Monoclinic Sc3Sb3STe8 from first principles

This crystal was derived from Bi3Sb3STe8 (Cm; itself made from Bi2Te3 by substitution) by replacing Bi by Sc.

r2SCAN+D3(BJ): meta-GGA DFT (VASP), gave the structure
G0W0@r2SCAN: many-body GW (VASP), at the r2SCAN+D3(BJ) geometry

Computing times, on virtual CPUs of a shared Intel Xeon server
Method | k-points | One run
r2SCAN+D3(BJ) (VASP) | 7×3×7 | not given
r2SCAN+D3(BJ) (GPAW) | 7×3×7 | 55 min on 8 CPUs
HSE06+D3(BJ) (VASP) | 4×2×4 | not given
G0W0@r2SCAN (VASP) | 3×2×3 | not given
evGW0@r2SCAN (VASP) | 3×1×3 | not given
One run is the wall time to compute the 15-atom cell from scratch, at fixed geometry with those k-points, plus any analysis of its bands, orbitals and charges, which differs between methods.

The G0W0@r2SCAN k-mesh misses a band edge, which was reached by a step of 0.10 eV along the r2SCAN+D3(BJ) bands. Spin-orbit coupling is left out of the properties listed below, though the crystal holds Sb and Te. The formation energy's elemental references include the S8 molecule.

Property | Method and value
Band gap (eV) | r2SCAN+D3(BJ) gives 0.64, G0W0@r2SCAN gives 1.08
Formation energy (eV/atom) | r2SCAN+D3(BJ) gives −0.808
Volume per atom (Å³) | r2SCAN+D3(BJ) gives 30.53

In r2SCAN+D3(BJ) the gap is indirect; the valence edge is mainly Te p; the conduction edge is mainly Sc d. The self-consistent evGW0@r2SCAN in the program VASP gives a band gap of 1.14 eV. BEEF-vdW in the program VASP disagrees on the volume per atom, giving 32.69 Å³.

Monoclinic, Cm (No. 8), with a = 21.567 Å, b = 4.141 Å, c = 10.553 Å, β = 103.6°
S 2a (0.2533, 0, 0.3165)
Sb 2a (0.7980, 0, 0.2058), 2a (0.8647, 0, 0.8011), 2a (0.5311, 0, 0.7965)
Te 2a (0.7347, 0, 0.6619), 2a (0.0043, 0, 0.0198), 2a (0.9297, 0, 0.3487), 2a (0.0782, 0, 0.6510), 2a (0.3346, 0, 0.0096), 2a (0.4001, 0, 0.6315), 2a (0.6645, 0, 0.0000), 2a (0.5973, 0, 0.3437)
Sc 2a (0.1360, 0, 0.1934), 2a (0.2055, 0, 0.8323), 2a (0.4681, 0, 0.1881)